Relaxed structures: Ta6W5Nb

Biaxial strain was applied to Ta6W5Nb in the (001) plane. Positive strain is tensile. Indices refer to the conventional cell of the ordered crystal (Immm). On the cubic axes of the simpler crystal in which Nb and W aren't told apart, (001) is of the type {110}. The atoms and the rest of the lattice relaxed, so that the only stress is the imposed one.

Ta6W5Nb (Immm), -0.5% biaxial strain in the (001) plane, relaxed in r2SCAN:
{"group": "Immm", "cell": {"a": 4.559, "b": 6.441, "c": 13.813}, "sites": [["Nb", "2c", 0, 0, 0.5], ["Ta", "4g", 0, 0.2468, 0], ["Ta", "8l", 0, 0.2516, 0.3319], ["W", "2b", 0, 0.5, 0.5], ["W", "4i", 0, 0, 0.1669], ["W", "4j", 0, 0.5, 0.1663]]}

Ta6W5Nb (Immm), -0.5% biaxial strain in the (001) plane, relaxed in PBEsol:
{"group": "Immm", "cell": {"a": 4.535, "b": 6.402, "c": 13.725}, "sites": [["Nb", "2c", 0, 0, 0.5], ["Ta", "4g", 0, 0.2474, 0], ["Ta", "8l", 0, 0.2513, 0.3321], ["W", "2b", 0, 0.5, 0.5], ["W", "4i", 0, 0, 0.1668], ["W", "4j", 0, 0.5, 0.1665]]}

Ta6W5Nb (Immm), -0.5% biaxial strain in the (001) plane, relaxed in HSE06:
{"group": "Immm", "cell": {"a": 4.552, "b": 6.432, "c": 13.807}, "sites": [["Nb", "2c", 0, 0, 0.5], ["Ta", "4g", 0, 0.2466, 0], ["Ta", "8l", 0, 0.2517, 0.3318], ["W", "2b", 0, 0.5, 0.5], ["W", "4i", 0, 0, 0.167], ["W", "4j", 0, 0.5, 0.1658]]}

Ta6W5Nb (Immm), -0.5% biaxial strain in the (001) plane, relaxed in HISS:
{"group": "Immm", "cell": {"a": 4.545, "b": 6.439, "c": 13.814}, "sites": [["Nb", "2c", 0, 0, 0.5], ["Ta", "4g", 0, 0.2458, 0], ["Ta", "8l", 0, 0.252, 0.3316], ["W", "2b", 0, 0.5, 0.5], ["W", "4i", 0, 0, 0.1672], ["W", "4j", 0, 0.5, 0.1651]]}

Ta6W5Nb (Immm), -1% biaxial strain in the (001) plane, relaxed in r2SCAN:
{"group": "Immm", "cell": {"a": 4.536, "b": 6.408, "c": 13.89}, "sites": [["Nb", "2c", 0, 0, 0.5], ["Ta", "4g", 0, 0.2469, 0], ["Ta", "8l", 0, 0.2515, 0.3319], ["W", "2b", 0, 0.5, 0.5], ["W", "4i", 0, 0, 0.1669], ["W", "4j", 0, 0.5, 0.1663]]}

Ta6W5Nb (Immm), -1% biaxial strain in the (001) plane, relaxed in PBEsol:
{"group": "Immm", "cell": {"a": 4.512, "b": 6.37, "c": 13.801}, "sites": [["Nb", "2c", 0, 0, 0.5], ["Ta", "4g", 0, 0.2475, 0], ["Ta", "8l", 0, 0.2512, 0.3321], ["W", "2b", 0, 0.5, 0.5], ["W", "4i", 0, 0, 0.1667], ["W", "4j", 0, 0.5, 0.1666]]}

Ta6W5Nb (Immm), -1% biaxial strain in the (001) plane, relaxed in HSE06:
{"group": "Immm", "cell": {"a": 4.529, "b": 6.4, "c": 13.902}, "sites": [["Nb", "2c", 0, 0, 0.5], ["Ta", "4g", 0, 0.2467, 0], ["Ta", "8l", 0, 0.2516, 0.3318], ["W", "2b", 0, 0.5, 0.5], ["W", "4i", 0, 0, 0.167], ["W", "4j", 0, 0.5, 0.1659]]}

Ta6W5Nb (Immm), -1% biaxial strain in the (001) plane, relaxed in HISS:
{"group": "Immm", "cell": {"a": 4.522, "b": 6.406, "c": 13.895}, "sites": [["Nb", "2c", 0, 0, 0.5], ["Ta", "4g", 0, 0.2459, 0], ["Ta", "8l", 0, 0.2519, 0.3316], ["W", "2b", 0, 0.5, 0.5], ["W", "4i", 0, 0, 0.1672], ["W", "4j", 0, 0.5, 0.1652]]}

Ta6W5Nb (Immm), -1.5% biaxial strain in the (001) plane, relaxed in r2SCAN:
{"group": "Immm", "cell": {"a": 4.513, "b": 6.376, "c": 13.976}, "sites": [["Nb", "2c", 0, 0, 0.5], ["Ta", "4g", 0, 0.2471, 0], ["Ta", "8l", 0, 0.2514, 0.3319], ["W", "2b", 0, 0.5, 0.5], ["W", "4i", 0, 0, 0.1668], ["W", "4j", 0, 0.5, 0.1664]]}

Ta6W5Nb (Immm), -1.5% biaxial strain in the (001) plane, relaxed in PBEsol:
{"group": "Immm", "cell": {"a": 4.49, "b": 6.338, "c": 13.878}, "sites": [["Nb", "2c", 0, 0, 0.5], ["Ta", "4g", 0, 0.2476, 0], ["Ta", "8l", 0, 0.2511, 0.3321], ["W", "2b", 0, 0.5, 0.5], ["W", "4i", 0, 0, 0.1666], ["W", "4j", 0, 0.5, 0.1668]]}

Ta6W5Nb (Immm), -1.5% biaxial strain in the (001) plane, relaxed in HSE06:
{"group": "Immm", "cell": {"a": 4.506, "b": 6.368, "c": 13.992}, "sites": [["Nb", "2c", 0, 0, 0.5], ["Ta", "4g", 0, 0.2468, 0], ["Ta", "8l", 0, 0.2515, 0.3318], ["W", "2b", 0, 0.5, 0.5], ["W", "4i", 0, 0, 0.1668], ["W", "4j", 0, 0.5, 0.166]]}

Ta6W5Nb (Immm), -1.5% biaxial strain in the (001) plane, relaxed in HISS:
{"group": "Immm", "cell": {"a": 4.499, "b": 6.374, "c": 13.966}, "sites": [["Nb", "2c", 0, 0, 0.5], ["Ta", "4g", 0, 0.2461, 0], ["Ta", "8l", 0, 0.2517, 0.3316], ["W", "2b", 0, 0.5, 0.5], ["W", "4i", 0, 0, 0.1671], ["W", "4j", 0, 0.5, 0.1654]]}

Ta6W5Nb (Immm), -1.5% biaxial strain in the (001) plane, other dimensions held, relaxed in r2SCAN:
{"group": "Immm", "cell": {"a": 4.513, "b": 6.376, "c": 13.738}, "sites": [["Nb", "2c", 0, 0, 0.5], ["Ta", "4g", 0, 0.2472, 0], ["Ta", "8l", 0, 0.2514, 0.332], ["W", "2b", 0, 0.5, 0.5], ["W", "4i", 0, 0, 0.1668], ["W", "4j", 0, 0.5, 0.1664]]}

Ta6W5Nb (Immm), -1.5% biaxial strain in the (001) plane, other dimensions held, relaxed in PBEsol:
{"group": "Immm", "cell": {"a": 4.49, "b": 6.338, "c": 13.648}, "sites": [["Nb", "2c", 0, 0, 0.5], ["Ta", "4g", 0, 0.2477, 0], ["Ta", "8l", 0, 0.2511, 0.3322], ["W", "2b", 0, 0.5, 0.5], ["W", "4i", 0, 0, 0.1667], ["W", "4j", 0, 0.5, 0.1667]]}

Ta6W5Nb (Immm), -1.5% biaxial strain in the (001) plane, other dimensions held, relaxed in HSE06:
{"group": "Immm", "cell": {"a": 4.506, "b": 6.368, "c": 13.73}, "sites": [["Nb", "2c", 0, 0, 0.5], ["Ta", "4g", 0, 0.247, 0], ["Ta", "8l", 0, 0.2515, 0.332], ["W", "2b", 0, 0.5, 0.5], ["W", "4i", 0, 0, 0.1669], ["W", "4j", 0, 0.5, 0.166]]}

Ta6W5Nb (Immm), -1.5% biaxial strain in the (001) plane, other dimensions held, relaxed in HISS:
{"group": "Immm", "cell": {"a": 4.499, "b": 6.374, "c": 13.713}, "sites": [["Nb", "2c", 0, 0, 0.5], ["Ta", "4g", 0, 0.2464, 0], ["Ta", "8l", 0, 0.2517, 0.3318], ["W", "2b", 0, 0.5, 0.5], ["W", "4i", 0, 0, 0.1671], ["W", "4j", 0, 0.5, 0.1655]]}
